Relaxed structures: SnTe

In SnTe, one Sn atom in 16 was replaced by Cu, Ge or In. All runs used one cell of 32 atoms, in which the atoms and the lattice relaxed.

Cu substituting for Sn in SnTe (Fm-3m), 1 in 16, relaxed in PBEsol (VASP):
{"group": "R3m", "cell": {"a": 17.685, "c": 10.899}, "sites": [["Cu", "3a", 0, 0, 0.1296], ["Sn", "9b", 0.0828, 0.1655, 0.6644], ["Sn", "9b", 0.1666, 0.0833, 0.3287], ["Sn", "9b", 0.1691, 0.3383, 0.3382], ["Sn", "18c", 0.0854, 0.4184, 0.663], ["Te", "3a", 0, 0, 0.4929], ["Te", "9b", 0.0003, 0.5002, 0.4929], ["Te", "9b", 0.0825, 0.1649, 0.1556], ["Te", "9b", 0.1656, 0.0828, 0.8268], ["Te", "18c", 0.0834, 0.4158, 0.1602]]}

Ge substituting for Sn in SnTe (Fm-3m), 1 in 16, relaxed in PBEsol (VASP) (doubtful: the cells may differ in a second way, such as a distortion that only some of them made, so their differences needn't come from the stated change):
{"group": "R3m", "cell": {"a": 17.704, "c": 10.921}, "sites": [["Ge", "3a", 0, 0, 0.9862], ["Sn", "9b", 0.002, 0.501, 0.9936], ["Sn", "9b", 0.0835, 0.167, 0.6637], ["Sn", "9b", 0.166, 0.083, 0.3297], ["Sn", "18c", 0.0841, 0.4173, 0.6637], ["Te", "3a", 0, 0, 0.5083], ["Te", "9b", 0.0822, 0.1644, 0.1716], ["Te", "9b", 0.1601, 0.0801, 0.8458], ["Te", "9b", 0.1667, 0.3334, 0.842], ["Te", "18c", 0.0831, 0.4163, 0.1743]]}

In substituting for Sn in SnTe (Fm-3m), 1 in 16, relaxed in PBEsol (VASP):
{"group": "Im-3m", "cell": {"a": 12.561}, "sites": [["In", "2a", 0, 0, 0], ["Sn", "6b", 0, 0, 0.5], ["Sn", "24h", 0, 0.2494, 0.2494], ["Te", "8c", 0.25, 0.25, 0.25], ["Te", "12d", 0, 0.25, 0.5], ["Te", "12e", 0, 0, 0.2519]]}
